Computed properties of Sn4PbSe5 (I4/m)

This crystal was modelled from Sn4GeSe5 (I4) by replacing Ge by Pb.

Method
The geometry is from r2SCAN (VASP, 500 eV cutoff) under symmetry constraints. Values from PBEsol (VASP) and the machine-learned potential PET-OMat-S follow a separate relaxation.

Computing times, on virtual CPUs of a shared AMD EPYC server
Method | k-points | One run
r2SCAN (VASP) | 6×6×6 | not given
r2SCAN (GPAW) | 6×6×6 | 27 min on 8 CPUs
PBEsol (VASP) | 6×6×6 | not given
MS2 (VASP) | 6×6×6 | not given
PET-OMat-S | n/a | under 1 s on 1 CPU
One run is the wall time to compute the 10-atom cell from scratch, at fixed geometry with those k-points, plus any analysis of its bands, orbitals and charges, which differs between methods.

A review of the runs doubts the band gap from r2SCAN (VASP) and MS2 (VASP), as the cell's symmetry or starting geometry may have kept it from a lower structure.

Structure
data_Sn4PbSe5
_symmetry_space_group_name_H-M 'I4/m'
_symmetry_Int_Tables_number 87
_cell_length_a 9.569
_cell_length_b 9.569
_cell_length_c 6.053
_cell_angle_alpha 90
_cell_angle_beta 90
_cell_angle_gamma 90
loop_
_atom_site_label
_atom_site_fract_x
_atom_site_fract_y
_atom_site_fract_z
Pb1 0 0 0.5
Se1 0 0 0
Se2 0.3997 0.1947 0
Sn1 0.1 0.3005 0

Sn has 6 Se at 2.98 to 3.04 Å; Pb has 6 Se at 3.03 to 3.08 Å.

Properties
Property | r2SCAN | PBEsol | PET-OMat-S
Formation energy (eV/atom) | −0.461 | −0.463 | −0.464
Volume per atom (Å³) | 27.71 | 26.75 | 28.26
Bulk modulus (GPa) | n/a | n/a | 46

It has no band gap in r2SCAN.

Stability
At 0 K, PET-OMat-S finds it unstable, with imaginary vibration at the zone centre (down to 39i cm⁻¹).